Crystal record: NaInBr4 (P3m1)

NaInBr4 was modelled from AgInBr4 (P3m1; itself made from CdBr2 by substitution) by replacing Ag by Na.

The geometry is from PBE+D3(BJ) (VASP, 520 eV cutoff) under symmetry constraints. Single-point runs followed with r2SCAN+D4 (our DFT code). Values from LDA (our DFT code) follow a separate relaxation.

Computing times, on virtual CPUs of a shared Intel Xeon (Granite Rapids) server
Method | k-points | One run
PBE+D3(BJ) (VASP) | 11×11×3 | not given
LDA (our DFT code) | 11×11×3 | 21 s on 1 CPU
r2SCAN+D4 (our DFT code) | 11×11×3 | 35 s on 1 CPU
One run is the wall time to compute the 6-atom cell from scratch, at fixed geometry with those k-points, plus any analysis of its bands, orbitals and charges, which differs between methods.

The formation energy's elemental references include the Br2 molecule.

data_NaInBr4
_symmetry_space_group_name_H-M 'P3m1'
_symmetry_Int_Tables_number 156
_cell_length_a 4.153
_cell_length_b 4.153
_cell_length_c 11.09
_cell_angle_alpha 90
_cell_angle_beta 90
_cell_angle_gamma 120
loop_
_atom_site_label
_atom_site_fract_x
_atom_site_fract_y
_atom_site_fract_z
Br1 0.3333 0.6667 0.7209
Br2 0.3333 0.6667 0.2388
Br3 0.6667 0.3333 0.0215
Br4 0 0 0.5149
Na1 0 0 0.8765
In1 0.6667 0.3333 0.3774

Na has 6 Br at 2.89 to 2.95 Å; In has 6 Br at 2.84 to 2.85 Å.

Property | PBE+D3(BJ) | r2SCAN+D4 | LDA
Band gap (eV) | 0.13 | 0.25 | 0.25
Formation energy (eV/atom) | −1.001 | n/a | −1.066
Volume per atom (Å³) | 27.60 | n/a | 25.71

The PBE+D3(BJ) gap is so narrow that the bands may be crossed or inverted.